Relaxed structures: MgMoN2

The amount of Ga in MgMoN2 was varied, by putting it in place of one Mo atom in cells of 72, 32 and 16 atoms. In each cell the atoms and the lattice relaxed.

Ga substituting for Mo in MgMoN2 (P63/mmc), 5.56% Ga, relaxed in r2SCAN:
{"group": "P-6m2", "cell": {"a": 8.752, "c": 10.503}, "sites": [["Ga", "1a", 0, 0, 0], ["Mg", "6n", 0.2206, 0.1103, 0.2469], ["Mg", "6n", 0.222, 0.4439, 0.2501], ["Mg", "6n", 0.5557, 0.1114, 0.2499], ["Mo", "1c", "1/3", "2/3", 0], ["Mo", "1e", "2/3", "1/3", 0], ["Mo", "3k", 0.1109, 0.5555, 0.5], ["Mo", "3k", 0.111, 0.2221, 0.5], ["Mo", "3k", 0.4442, 0.2221, 0.5], ["Mo", "6l", 0.0018, 0.3363, 0], ["N", "2g", 0, 0, 0.3776], ["N", "2h", "1/3", "2/3", 0.3774], ["N", "2i", "2/3", "1/3", 0.3776], ["N", "6n", 0.1111, 0.5555, 0.122], ["N", "6n", 0.1136, 0.2271, 0.1223], ["N", "6n", 0.4441, 0.222, 0.122], ["N", "12o", 0.3335, 0.0004, 0.3777]]}

Ga substituting for Mo in MgMoN2 (P63/mmc), 5.56% Ga, relaxed in PBEsol:
{"group": "P-6m2", "cell": {"a": 8.72, "c": 10.487}, "sites": [["Ga", "1a", 0, 0, 0], ["Mg", "6n", 0.2206, 0.1103, 0.2469], ["Mg", "6n", 0.2221, 0.4442, 0.2502], ["Mg", "6n", 0.5557, 0.1113, 0.2498], ["Mo", "1c", "1/3", "2/3", 0], ["Mo", "1e", "2/3", "1/3", 0], ["Mo", "3k", 0.1109, 0.5554, 0.5], ["Mo", "3k", 0.111, 0.2221, 0.5], ["Mo", "3k", 0.4443, 0.2221, 0.5], ["Mo", "6l", 0.0016, 0.336, 0], ["N", "2g", 0, 0, 0.3784], ["N", "2h", "1/3", "2/3", 0.3782], ["N", "2i", "2/3", "1/3", 0.3783], ["N", "6n", 0.1112, 0.5556, 0.1212], ["N", "6n", 0.1139, 0.2278, 0.122], ["N", "6n", 0.4442, 0.2221, 0.1214], ["N", "12o", 0.3335, 0.0004, 0.3784]]}

Ga substituting for Mo in MgMoN2 (P63/mmc), 5.56% Ga, relaxed in r2SCAN+D3(BJ):
{"group": "P-6m2", "cell": {"a": 8.719, "c": 10.454}, "sites": [["Ga", "1a", 0, 0, 0], ["Mg", "6n", 0.2206, 0.1103, 0.247], ["Mg", "6n", 0.222, 0.444, 0.2501], ["Mg", "6n", 0.5557, 0.1114, 0.2499], ["Mo", "1c", "1/3", "2/3", 0], ["Mo", "1e", "2/3", "1/3", 0], ["Mo", "3k", 0.1109, 0.5555, 0.5], ["Mo", "3k", 0.111, 0.2221, 0.5], ["Mo", "3k", 0.4442, 0.2221, 0.5], ["Mo", "6l", 0.0017, 0.3361, 0], ["N", "2g", 0, 0, 0.3773], ["N", "2h", "1/3", "2/3", 0.3771], ["N", "2i", "2/3", "1/3", 0.3772], ["N", "6n", 0.1111, 0.5556, 0.1223], ["N", "6n", 0.1135, 0.2269, 0.1226], ["N", "6n", 0.4441, 0.222, 0.1224], ["N", "12o", 0.3335, 0.0004, 0.3773]]}

Ga substituting for Mo in MgMoN2 (P63/mmc), 12.5% Ga, relaxed in r2SCAN:
{"group": "P-6m2", "cell": {"a": 5.855, "c": 10.464}, "sites": [["Ga", "1a", 0, 0, 0], ["Mg", "2h", "1/3", "2/3", 0.2495], ["Mg", "6n", 0.3317, 0.1659, 0.2472], ["Mo", "1f", "2/3", "1/3", 0.5], ["Mo", "3j", 0.0041, 0.502, 0], ["Mo", "3k", 0.1666, 0.3332, 0.5], ["N", "2g", 0, 0, 0.3776], ["N", "2i", "2/3", "1/3", 0.1208], ["N", "6n", 0.1687, 0.3375, 0.1218], ["N", "6n", 0.5003, 0.0007, 0.3777]]}

Ga substituting for Mo in MgMoN2 (P63/mmc), 12.5% Ga, relaxed in PBEsol:
{"group": "P-6m2", "cell": {"a": 5.835, "c": 10.449}, "sites": [["Ga", "1a", 0, 0, 0], ["Mg", "2h", "1/3", "2/3", 0.2498], ["Mg", "6n", 0.3318, 0.1659, 0.2471], ["Mo", "1f", "2/3", "1/3", 0.5], ["Mo", "3j", 0.0037, 0.5018, 0], ["Mo", "3k", 0.1666, 0.3332, 0.5], ["N", "2g", 0, 0, 0.3784], ["N", "2i", "2/3", "1/3", 0.1201], ["N", "6n", 0.1692, 0.3383, 0.1215], ["N", "6n", 0.5004, 0.0008, 0.3785]]}

Ga substituting for Mo in MgMoN2 (P63/mmc), 12.5% Ga, relaxed in r2SCAN+D3(BJ):
{"group": "P-6m2", "cell": {"a": 5.832, "c": 10.416}, "sites": [["Ga", "1a", 0, 0, 0], ["Mg", "2h", "1/3", "2/3", 0.2494], ["Mg", "6n", 0.3317, 0.1658, 0.2472], ["Mo", "1f", "2/3", "1/3", 0.5], ["Mo", "3j", 0.0039, 0.5019, 0], ["Mo", "3k", 0.1666, 0.3332, 0.5], ["N", "2g", 0, 0, 0.3773], ["N", "2i", "2/3", "1/3", 0.1212], ["N", "6n", 0.1686, 0.3372, 0.1221], ["N", "6n", 0.5003, 0.0007, 0.3774]]}

Ga substituting for Mo in MgMoN2 (P63/mmc), 25% Ga, relaxed in r2SCAN (doubtful: the cells may differ in a second way, such as a distortion that only some of them made, so their differences needn't come from the stated change):
16
Lattice="2.9223 0.001 -0.1017 -1.4603 2.5313 0.1017 -0.7326 0.423 20.9948" pbc="T T T"
Mg -0.867 2.184 0.157
N 2.101 0.471 1.355
Ga -0.776 2.132 2.774
N 0.725 1.265 3.863
Mg 2.23 0.396 5.073
N -0.641 2.054 6.644
Mo 0.863 1.185 7.835
N -0.553 2.003 9.188
Mg 2.415 0.289 10.382
N 1.001 1.106 11.801
Mo -0.415 1.923 13.152
N 1.091 1.054 14.367
Mg -1.784 2.714 15.849
N -0.277 1.844 17.116
Mo 1.229 0.974 18.332
N -0.188 1.793 19.662

Ga substituting for Mo in MgMoN2 (P63/mmc), 25% Ga, relaxed in PBEsol (doubtful: the cells may differ in a second way, such as a distortion that only some of them made, so their differences needn't come from the stated change):
16
Lattice="2.9126 0.001 -0.1014 -1.4554 2.5229 0.1014 -0.7283 0.4205 20.9824" pbc="T T T"
Mg -0.864 2.177 0.145
N 2.094 0.469 1.351
Ga -0.773 2.125 2.768
N 0.723 1.261 3.865
Mg 2.224 0.394 5.083
N -0.639 2.047 6.654
Mo 0.861 1.181 7.838
N -0.551 1.996 9.18
Mg 2.408 0.288 10.38
N 0.999 1.101 11.802
Mo -0.412 1.916 13.144
N 1.088 1.05 14.35
Mg -1.777 2.704 15.837
N -0.274 1.837 17.108
Mo 1.226 0.97 18.314
N -0.186 1.786 19.636

Ga substituting for Mo in MgMoN2 (P63/mmc), 25% Ga, relaxed in r2SCAN+D3(BJ) (doubtful: the cells may differ in a second way, such as a distortion that only some of them made, so their differences needn't come from the stated change):
16
Lattice="2.9111 0.001 -0.1013 -1.4547 2.5216 0.1013 -0.7304 0.4217 20.8968" pbc="T T T"
Mg -0.864 2.176 0.155
N 2.093 0.469 1.348
Ga -0.773 2.124 2.76
N 0.722 1.26 3.846
Mg 2.222 0.395 5.051
N -0.639 2.046 6.608
Mo 0.86 1.181 7.798
N -0.551 1.995 9.148
Mg 2.406 0.288 10.334
N 0.997 1.102 11.741
Mo -0.414 1.916 13.09
N 1.086 1.05 14.304
Mg -1.778 2.704 15.775
N -0.276 1.837 17.033
Mo 1.223 0.971 18.247
N -0.188 1.786 19.576
